Rh4Ru5 (I4/mmm)

This crystal was derived from Rh4Ni5 (I4/mmm) by replacing Ni by Ru.

How was it computed?
The geometry is from r2SCAN (VASP, 450 eV cutoff) under symmetry constraints. Values from the machine-learned potential PET-OMat-S follow a separate relaxation.

Computing times, on virtual CPUs of a shared Intel Xeon server
Method | k-points | One run
r2SCAN (VASP) | 9×9×9 | not given
r2SCAN (GPAW) | 9×9×9 | 9.4 min on 8 CPUs
PET-OMat-S | n/a | under 1 s on 1 CPU
One run is the wall time to compute the 9-atom cell from scratch, at fixed geometry with those k-points, plus any analysis of its bands, orbitals and charges, which differs between methods.

The density of states is a broadened average over interpolated bands, and can be 20% or more from the value at the Fermi level itself.

Where are the atoms?
The crystal is tetragonal (I4/mmm). Its primitive cell in POSCAR format:
Rh4Ru5
1.0
-4.0256 4.0256 1.8954
4.0256 -4.0256 1.8954
4.0256 4.0256 -1.8954
Ru Rh
5 4
Direct
0 0 0
0 0.3374 0.3374
0 0.6626 0.6626
0.3374 0 0.3374
0.6626 0 0.6626
0.3336 0.3336 0.6672
0.6664 0.6664 0.3328
0.3336 0.6664 0
0.6664 0.3336 0

What does the calculation predict?
Formation energy (eV/atom): r2SCAN gives 0.036, PET-OMat-S gives 0.041
Volume per atom (Å³): r2SCAN gives 13.65, PET-OMat-S gives 13.89
Bulk modulus (GPa): PET-OMat-S gives 273
Density of states at E_F (states/eV per atom): r2SCAN gives 0.97

It has no band gap in r2SCAN, and the states at the Fermi level are mainly Ru d and Rh d.

What is known of its stability?
At 0 K, PET-OMat-S finds no imaginary vibration in a supercell of 72 atoms. In r2SCAN it is unstable against its elements.